Crystal record: Au7Al (Fm-3m)

The starting structure is a calculated one from the Alexandria database (agm003260678).

The geometry is from r2SCAN (our DFT code, 500 eV cutoff) under symmetry constraints. Values from the hybrid HSE06 (our DFT code), PBEsol (VASP) and the machine-learned potential PET-OMat-S follow a separate relaxation.

Computing times, on virtual CPUs of a shared AMD EPYC server
Method | k-points | One run
r2SCAN (our DFT code) | 8×8×8 | 39 s on 1 CPU
r2SCAN (VASP) | 8×8×8 | not given
PBEsol (VASP) | 8×8×8 | not given
r2SCAN+SOC (our DFT code) | 8×8×8 | 91 s on 1 CPU
mBEEF (VASP) | 8×8×8 | not given
HSE06 (our DFT code) | 7×7×7 | 47 s on 8 CPUs
PET-OMat-S | n/a | under 1 s on 1 CPU
One run is the wall time to compute the 8-atom cell from scratch, at fixed geometry with those k-points, plus any analysis of its bands, orbitals and charges, which differs between methods.

A machine-learned potential finds that this structure, once disturbed, distorts and gains at least 22 meV per atom. HSE06 tends to make a metal's bands too wide and its moments too large, so a GGA is often nearer to measurement. The density of states is a broadened average over interpolated bands, and can be 20% or more from the value at the Fermi level itself.

The crystal is cubic, Fm-3m (No. 225), with a = 8.200 Å. Its sites are Al 4b (0, 0, 1/2); Au 4a (0, 0, 0), 24d (0, 1/4, 1/4).

Property | r2SCAN | HSE06 | PBEsol | PET-OMat-S
Formation energy (eV/atom) | −0.082 | −0.098 | −0.113 | −0.107
Volume per atom (Å³) | 17.23 | 17.27 | 16.79 | 17.61
Bulk modulus (GPa) | n/a | 147 | 168 | 137
Density of states at E_F (states/eV per atom) | 0.27 | 0.22 | 0.30 | n/a
Highest phonon at Γ (cm⁻¹) | n/a | n/a | n/a | 145

It has no band gap in r2SCAN, and the states at the Fermi level are mainly Au s and Au d. It has none in HSE06 either. Local-orbital PBEsol in the program SIESTA disagrees on the highest TO phonon at Γ, giving 188 cm⁻¹.

At 0 K, PBEsol+D3(BJ)-ATM in our DFT code finds a vibration that is very soft or unstable, though local-orbital PBEsol in the program SIESTA finds no imaginary vibration at the zone centre.